Relaxed structures: BiSbSTe2

Sheets with different numbers of (0001) layers were taken from layered BiSbSTe2, stacked as in the bulk. Each sheet stands free in vacuum, and its atoms and in-plane lattice relaxed.

BiSbSTe2 (R3m), relaxed in PBE+D3(BJ) (GPAW):
{"group": "R3m", "cell": {"a": 4.191, "c": 28.861}, "sites": [["Bi", "3a", 0, 0, 0.4023], ["S", "3a", 0, 0, 0.2145], ["Sb", "3a", 0, 0, 0.5923], ["Te", "3a", 0, 0, 0.7983], ["Te", "3a", 0, 0, 0.9925]]}

A sheet of BiSbSTe2 (R3m), 2 layers, relaxed in PBE+D3(BJ) (GPAW):
10
Lattice="4.1731 0 0 -2.0865 3.614 0 0 0 29.8789" pbc="T T F"
S 0 2.409 6.458
Sb 2.087 1.205 7.694
Te 0 0 9.707
Bi 0 2.409 11.846
Te 2.087 1.205 13.686
S 0 0 16.196
Sb 0 2.409 17.458
Te 2.087 1.205 19.449
Bi 0 0 21.594
Te 0 2.409 23.431

A sheet of BiSbSTe2 (R3m), 3 layers, relaxed in PBE+D3(BJ) (GPAW):
15
Lattice="4.1801 0 0 -2.09 3.62 0 0 0 39.5211" pbc="T T F"
S 0 2.413 6.46
Sb 2.09 1.207 7.69
Te 0 0 9.701
Bi 0 2.413 11.838
Te 2.09 1.207 13.674
S 0 0 16.149
Sb 0 2.413 17.408
Te 2.09 1.207 19.392
Bi 0 0 21.539
Te 0 2.413 23.371
S 2.09 1.207 25.854
Sb 0 0 27.116
Te 0 2.413 29.096
Bi 2.09 1.207 31.239
Te 0 0 33.07
